Relaxed structures: HfZrS2Se2

In HfZrS2Se2, one Hf atom in 4 was replaced by V or Bi. All runs used one cell of 24 atoms, in which the atoms and the lattice relaxed.

HfZrS2Se2 (P-3m1), relaxed in r2SCAN+D3(BJ) (VASP):
{"group": "P-3m1", "cell": {"a": 3.705, "c": 12.045}, "sites": [["Hf", "1b", 0, 0, 0.5], ["S", "2d", "1/3", "2/3", 0.6157], ["Se", "2d", "1/3", "2/3", 0.1329], ["Zr", "1a", 0, 0, 0]]}

HfZrS2Se2 (P-3m1), relaxed in rev-vdW-DF2 (VASP):
{"group": "P-3m1", "cell": {"a": 3.695, "c": 11.977}, "sites": [["Hf", "1b", 0, 0, 0.5], ["S", "2d", "1/3", "2/3", 0.6182], ["Se", "2d", "1/3", "2/3", 0.1355], ["Zr", "1a", 0, 0, 0]]}

V substituting for Hf in HfZrS2Se2 (P-3m1), 1 in 4, spin-polarized, relaxed in r2SCAN+D3(BJ) (VASP):
{"group": "P-3m1", "cell": {"a": 7.325, "c": 11.964}, "sites": [["Hf", "3f", 0, 0.5, 0.5], ["S", "2d", "1/3", "2/3", 0.3818], ["S", "6i", 0.161, 0.3221, 0.6142], ["Se", "2d", "1/3", "2/3", 0.864], ["Se", "6i", 0.1666, 0.3332, 0.1356], ["V", "1b", 0, 0, 0.5], ["Zr", "1a", 0, 0, 0], ["Zr", "3e", 0, 0.5, 0]]}

V substituting for Hf in HfZrS2Se2 (P-3m1), 1 in 4, spin-polarized, relaxed in rev-vdW-DF2 (VASP):
{"group": "P-3m1", "cell": {"a": 7.288, "c": 11.92}, "sites": [["Hf", "3f", 0, 0.5, 0.5], ["S", "2d", "1/3", "2/3", 0.3792], ["S", "6i", 0.1604, 0.3207, 0.6165], ["Se", "2d", "1/3", "2/3", 0.8608], ["Se", "6i", 0.1666, 0.3332, 0.1386], ["V", "1b", 0, 0, 0.5], ["Zr", "1a", 0, 0, 0], ["Zr", "3e", 0, 0.5, 0]]}

Bi substituting for Hf in HfZrS2Se2 (P-3m1), 1 in 4, relaxed in r2SCAN+D3(BJ) (VASP):
{"group": "P-3m1", "cell": {"a": 7.493, "c": 11.928}, "sites": [["Bi", "1b", 0, 0, 0.5], ["Hf", "3f", 0, 0.5, 0.5], ["S", "2d", "1/3", "2/3", 0.3822], ["S", "6i", 0.1773, 0.3546, 0.6206], ["Se", "2d", "1/3", "2/3", 0.8672], ["Se", "6i", 0.1666, 0.3333, 0.1332], ["Zr", "1a", 0, 0, 0], ["Zr", "3e", 0, 0.5, 0]]}

Bi substituting for Hf in HfZrS2Se2 (P-3m1), 1 in 4, relaxed in rev-vdW-DF2 (VASP):
{"group": "P-3m1", "cell": {"a": 7.478, "c": 11.839}, "sites": [["Bi", "1b", 0, 0, 0.5], ["Hf", "3f", 0, 0.5, 0.5], ["S", "2d", "1/3", "2/3", 0.3796], ["S", "6i", 0.1782, 0.3565, 0.6235], ["Se", "2d", "1/3", "2/3", 0.8643], ["Se", "6i", 0.1666, 0.3333, 0.1361], ["Zr", "1a", 0, 0, 0], ["Zr", "3e", 0, 0.5, 0]]}
